Relaxed structures: Ce4AuPdCu2

Hydrostatic pressure was applied to Ce4AuPdCu2. The atoms and the lattice relaxed at each pressure.

Ce4AuPdCu2 (Pmmm), at 1 GPa, relaxed in PBE (VASP):
{"group": "Pmmm", "cell": {"a": 4.138, "b": 6.401, "c": 6.409}, "sites": [["Au", "1c", 0, 0, 0.5], ["Ce", "4v", 0.5, 0.2767, 0.2335], ["Cu", "1e", 0, 0.5, 0], ["Cu", "1g", 0, 0.5, 0.5], ["Pd", "1a", 0, 0, 0]]}

Ce4AuPdCu2 (Pmmm), at 2 GPa, relaxed in PBE (VASP):
{"group": "Pmmm", "cell": {"a": 4.148, "b": 6.347, "c": 6.356}, "sites": [["Au", "1e", 0, 0.5, 0], ["Ce", "4v", 0.5, 0.2333, 0.2765], ["Cu", "1c", 0, 0, 0.5], ["Cu", "1g", 0, 0.5, 0.5], ["Pd", "1a", 0, 0, 0]]}

Ce4AuPdCu2 (Pmmm), at 3 GPa, relaxed in PBE (VASP):
{"group": "Pmmm", "cell": {"a": 4.155, "b": 6.293, "c": 6.316}, "sites": [["Au", "1e", 0, 0.5, 0], ["Ce", "4v", 0.5, 0.2334, 0.2761], ["Cu", "1c", 0, 0, 0.5], ["Cu", "1g", 0, 0.5, 0.5], ["Pd", "1a", 0, 0, 0]]}

Ce4AuPdCu2 (Pmmm), at 4 GPa, relaxed in PBE (VASP):
{"group": "Pmmm", "cell": {"a": 4.161, "b": 6.244, "c": 6.277}, "sites": [["Au", "1e", 0, 0.5, 0], ["Ce", "4v", 0.5, 0.2337, 0.2757], ["Cu", "1c", 0, 0, 0.5], ["Cu", "1g", 0, 0.5, 0.5], ["Pd", "1a", 0, 0, 0]]}
